Tetragonal ZrTiN2H2 from first principles

ZrTiN2H2 was modelled from ZrNH (F-43m) by rearranging the H and N atoms into a pattern of space group P4/nmm, then replacing 50% of the Zr by Ti in an ordered pattern.

Method
The geometry is from r2SCAN (VASP, 520 eV cutoff) under symmetry constraints. Single-point runs followed with RPA@r2SCAN (VASP). Values from PBEsol (VASP) follow a separate relaxation.

Computing times, on virtual CPUs of a shared Intel Xeon server
Method | k-points | One run
r2SCAN (VASP) | 10×10×7 | not given
r2SCAN (GPAW) | 10×10×7 | 3.4 min on 4 CPUs
PBEsol (VASP) | 10×10×7 | not given
TASK (VASP) | 10×10×7 | not given
rSCAN (GPAW) | 10×10×7 | 3.2 min on 6 CPUs
HSE06 (VASP) | 10×10×6 | not given
RPA@r2SCAN (VASP) | n/a | not given
One run is the wall time to compute the 6-atom cell from scratch, at fixed geometry with those k-points, plus any analysis of its bands, orbitals and charges, which differs between methods. HSE06 (VASP) takes its exact exchange from every second k-point along each axis. The RPA's time for a cell covers about twenty starts of its program, on the primitive cell and several k-meshes, which count as one run.

The RPA's numerical error is about 5 meV per atom in a crystal with a clear gap and 15 in one without, or at times three times that, so it doesn't resolve smaller differences.

Structure
{"space_group": "P4mm (No. 99)", "abc_angstrom": [3.614, 3.614, 4.875], "angles": [90, 90, 90], "sites": [["H", "2c", 0, 0.5, 0.7554], ["N", "2c", 0, 0.5, 0.2361], ["Ti", "1a", 0, 0, 0.0609], ["Zr", "1b", 0.5, 0.5, 0.4562]]}

Zr has 4 H at 2.32 and 4 N at 2.10 Å; Ti has 4 H at 2.34 and 4 N at 2.00 Å.

Stability
At 0 K, PBEsol finds it unstable, with imaginary vibration at the zone centre (down to 320i cm⁻¹).

Properties
Property | Method and value
Formation energy (eV/atom) | r2SCAN gives −0.955, PBEsol gives −0.895, RPA@r2SCAN gives −0.742
Volume per atom (Å³) | r2SCAN gives 10.61, PBEsol gives 10.34
Highest TO phonon at Γ (cm⁻¹) | PBEsol gives 1050

It has no band gap in r2SCAN. It has none in HSE06 either. The hybrid MN12-SX in the program VASP has no result, as it failed a test of convergence.